Relaxed structures: CsBiTe2

In CsBiTe2, every Bi atom was replaced by Sc, Y or La. Each began in the structure of CsBiTe2, and the atoms and the lattice relaxed within its symmetry.

CsBiTe2 (R3m), relaxed in vdW-DF3-opt1 (Quantum ESPRESSO):
{"group": "R3m", "cell": {"a": 4.558, "c": 26.599}, "sites": [["Bi", "3a", 0, 0, 0.8322], ["Cs", "3a", 0, 0, 0.9999], ["Te", "3a", 0, 0, 0.2316], ["Te", "3a", 0, 0, 0.4333]]}

CsScTe2 (R3m), relaxed in PBEsol (VASP):
{"group": "R3m", "cell": {"a": 4.276, "c": 26.25}, "sites": [["Cs", "3a", 0, 0, 0.9998], ["Sc", "3a", 0, 0, 0.1679], ["Te", "3a", 0, 0, 0.5618], ["Te", "3a", 0, 0, 0.7735]]}

CsScTe2 (R3m), relaxed in vdW-DF3-opt1 (Quantum ESPRESSO):
{"group": "R3m", "cell": {"a": 4.274, "c": 26.324}, "sites": [["Cs", "3a", 0, 0, 0.0002], ["Sc", "3a", 0, 0, 0.8321], ["Te", "3a", 0, 0, 0.2267], ["Te", "3a", 0, 0, 0.438]]}

CsYTe2 (R3m), relaxed in PBEsol (VASP):
{"group": "R3m", "cell": {"a": 4.453, "c": 26.541}, "sites": [["Cs", "3a", 0, 0, 0.0005], ["Te", "3a", 0, 0, 0.2295], ["Te", "3a", 0, 0, 0.435], ["Y", "3a", 0, 0, 0.832]]}

CsYTe2 (R3m), relaxed in vdW-DF3-opt1 (Quantum ESPRESSO):
{"group": "R3m", "cell": {"a": 4.452, "c": 26.605}, "sites": [["Cs", "3a", 0, 0, 0.9995], ["Te", "3a", 0, 0, 0.5653], ["Te", "3a", 0, 0, 0.7702], ["Y", "3a", 0, 0, 0.1679]]}

CsLaTe2 (R3m), relaxed in PBEsol (VASP):
{"group": "R3m", "cell": {"a": 4.669, "c": 26.614}, "sites": [["Cs", "3a", 0, 0, 0.0008], ["La", "3a", 0, 0, 0.832], ["Te", "3a", 0, 0, 0.2313], ["Te", "3a", 0, 0, 0.4328]]}

CsLaTe2 (R3m), relaxed in vdW-DF3-opt1 (Quantum ESPRESSO):
{"group": "R3m", "cell": {"a": 4.666, "c": 26.71}, "sites": [["Cs", "3a", 0, 0, 0.9993], ["La", "3a", 0, 0, 0.1679], ["Te", "3a", 0, 0, 0.5678], ["Te", "3a", 0, 0, 0.7679]]}

CsYTe2 (R3m), held on the lattice of CsBiTe2, relaxed in r2SCAN (VASP):
{"group": "R3m", "cell": {"a": 4.617, "c": 27.007}, "sites": [["Cs", "3a", 0, 0, 0.0007], ["Te", "3a", 0, 0, 0.2276], ["Te", "3a", 0, 0, 0.4367], ["Y", "3a", 0, 0, 0.832]]}

CsYTe2 (R3m), held on the lattice of CsBiTe2, relaxed in PBEsol (VASP):
{"group": "R3m", "cell": {"a": 4.558, "c": 26.526}, "sites": [["Cs", "3a", 0, 0, 0.9992], ["Te", "3a", 0, 0, 0.5639], ["Te", "3a", 0, 0, 0.7719], ["Y", "3a", 0, 0, 0.168]]}

CsYTe2 (R3m), held on the lattice of CsBiTe2, relaxed in vdW-DF3-opt1 (Quantum ESPRESSO):
{"group": "R3m", "cell": {"a": 4.558, "c": 26.599}, "sites": [["Cs", "3a", 0, 0, 0.0007], ["Te", "3a", 0, 0, 0.2286], ["Te", "3a", 0, 0, 0.4358], ["Y", "3a", 0, 0, 0.832]]}
